Triclinic HfZrTiSSe5 from first principles

This crystal was derived from Zr3SSe5 (P31m; itself made from ZrSe2 by substitution) by replacing 66.7% of the Zr by Hf in an ordered pattern, then replacing 50% of the Hf by Ti in an ordered pattern.

r2SCAN+D3(BJ): meta-GGA DFT (our DFT code), gave the structure
HSE06+D3(BJ): hybrid DFT (our DFT code), relaxed for itself
rVV10: plane-wave DFT (our DFT code), relaxed for itself
LAK: meta-GGA DFT (VASP), at the r2SCAN+D3(BJ) geometry

Computing times, on virtual CPUs of a shared AMD EPYC server
Method | k-points | One run
r2SCAN+D3(BJ) (our DFT code) | 5×5×5 | 3.2 min on 1 CPU
rVV10 (our DFT code) | 5×5×5 | 1.8 min on 1 CPU
LAK (VASP) | 5×5×5 | not given
HSE03 (our DFT code) | 5×5×5 | 95 s on 6 CPUs
HSE06+D3(BJ) (our DFT code) | 5×5×5 | 2.3 min on 6 CPUs
One run is the wall time to compute the 9-atom cell from scratch, at fixed geometry with those k-points, plus any analysis of its bands, orbitals and charges, which differs between methods.

The formation energy's elemental references include the S8 molecule. HSE06+D3(BJ) (our DFT code): In tests on layered crystals, this functional made a layer's own lattice about 1% too small, and put the layers about 3% too close.

The crystal is triclinic (P1). Its primitive cell in extended XYZ format, in Å:
9
Lattice="3.1795 -5.5229 0.0112 3.184 5.5232 0.0104 0.0244 0.0072 6.1034" pbc="T T T"
S 6.285 -0.02 1.417
Se 5.301 -1.784 4.58
Se 2.231 -0.006 4.578
Se 3.235 1.785 1.579
Se 5.282 1.808 4.582
Se 3.203 -1.765 1.58
Ti 4.265 0.001 0.025
Zr 4.225 -3.7 0.055
Hf 4.227 3.705 0.044

Property | r2SCAN+D3(BJ) | HSE06+D3(BJ) | rVV10 | LAK
Band gap (eV) | 0.38 | 0.48 | 0.10 | 0.57
Formation energy (eV/atom) | −1.513 | −1.489 | −1.276 | n/a
Volume per atom (Å³) | 23.83 | 22.29 | 24.39 | n/a

In r2SCAN+D3(BJ) the gap is indirect; the valence edge is mainly Se p; the conduction edge is mainly Ti d and Zr d.

At 0 K, r2SCAN+D3(BJ) finds no imaginary vibration at the zone centre. Its r2SCAN+D3(BJ) energy of mixing from Hf2ZrSSe5 and ZrTi2SSe5 in the Cm structure is +7 meV/atom.